Relaxed structures: MgAg

In MgAg, a fraction x of the Mg atoms was replaced by Cd. Every composition used one cell of 8 atoms with 4 of these sites, and the atoms and the lattice relaxed.

Mg3CdAg4 (Im-3m), relaxed in PBE (ABINIT):
{"group": "Im-3m", "cell": {"a": 6.695}, "sites": [["Ag", "8c", 0.25, 0.25, 0.25], ["Cd", "2a", 0, 0, 0], ["Mg", "6b", 0, 0, 0.5]]}

MgCdAg2 (P4/mmm), relaxed in PBEsol (VASP):
{"group": "P4/mmm", "cell": {"a": 4.466, "c": 3.587}, "sites": [["Ag", "2f", 0, 0.5, 0], ["Cd", "1d", 0.5, 0.5, 0.5], ["Mg", "1b", 0, 0, 0.5]]}

MgCdAg2 (P4/mmm), relaxed in PBE (ABINIT):
{"group": "P4/mmm", "cell": {"a": 4.561, "c": 3.645}, "sites": [["Ag", "2f", 0, 0.5, 0], ["Cd", "1d", 0.5, 0.5, 0.5], ["Mg", "1b", 0, 0, 0.5]]}

MgCd3Ag4 (Im-3m), relaxed in PBE (ABINIT):
{"group": "Im-3m", "cell": {"a": 6.747}, "sites": [["Ag", "8c", 0.25, 0.25, 0.25], ["Cd", "6b", 0, 0, 0.5], ["Mg", "2a", 0, 0, 0]]}

CdAg (Pm-3m), relaxed in PBEsol (VASP):
{"group": "Pm-3m", "cell": {"a": 3.312}, "sites": [["Ag", "1a", 0, 0, 0], ["Cd", "1b", 0.5, 0.5, 0.5]]}
